Relaxed structures: SiGe

The amount of Ga in strained SiGe was varied, by putting it in place of one Si atom (next to 4 Si) in cells of 32 and 8 atoms. In each cell the atoms and the lattice normal to the strained plane relaxed.

SiGe (P-3m1), under -1.2% of biaxial strain in the (0001) plane, relaxed in PBEsol (GPAW):
{"group": "P-3m1", "cell": {"a": 3.869, "c": 12.97}, "sites": [["Ge", "2d", "1/3", "2/3", 0.7764], ["Ge", "2d", "1/3", "2/3", 0.966], ["Si", "2d", "1/3", "2/3", 0.2875], ["Si", "2d", "1/3", "2/3", 0.4699]]}

Ga substituting for Si (next to 4 Si) in SiGe (P-3m1), under -1.2% of biaxial strain in the (0001) plane, 6.25% Ga, relaxed in PBEsol (GPAW) (doubtful):
{"group": "P3m1", "cell": {"a": 7.737, "c": 13.035}, "sites": [["Ga", "1a", 0, 0, 0.4689], ["Ge", "1a", 0, 0, 0.7755], ["Ge", "1a", 0, 0, 0.9643], ["Ge", "1c", "2/3", "1/3", 0.0376], ["Ge", "1c", "2/3", "1/3", 0.2263], ["Ge", "3d", 0.1664, 0.3329, 0.2221], ["Ge", "3d", 0.1674, 0.3349, 0.0341], ["Ge", "3d", 0.5006, 0.0013, 0.7768], ["Ge", "3d", 0.501, 0.002, 0.9646], ["Si", "1a", 0, 0, 0.2856], ["Si", "1c", "2/3", "1/3", 0.5284], ["Si", "1c", "2/3", "1/3", 0.7101], ["Si", "3d", 0.002, 0.501, 0.2892], ["Si", "3d", 0.0034, 0.5017, 0.4711], ["Si", "3d", 0.1678, 0.3355, 0.7117], ["Si", "3d", 0.1679, 0.3359, 0.5315]]}

Ga substituting for Si (next to 4 Si) in SiGe (P-3m1), under -1.2% of biaxial strain in the (0001) plane, 25% Ga, relaxed in PBEsol (GPAW) (doubtful):
8
Lattice="1.9343 -3.3503 0 1.9343 3.3503 0 0 0 13.298" pbc="T T T"
Ge 1.934 -1.117 0.459
Ge 1.934 -1.117 2.911
Si 1.934 1.117 3.77
Ga 1.934 1.117 6.187
Si 1.934 -1.117 7.178
Si 1.934 -1.117 9.504
Ge 1.934 1.117 10.366
Ge 1.934 1.117 12.818
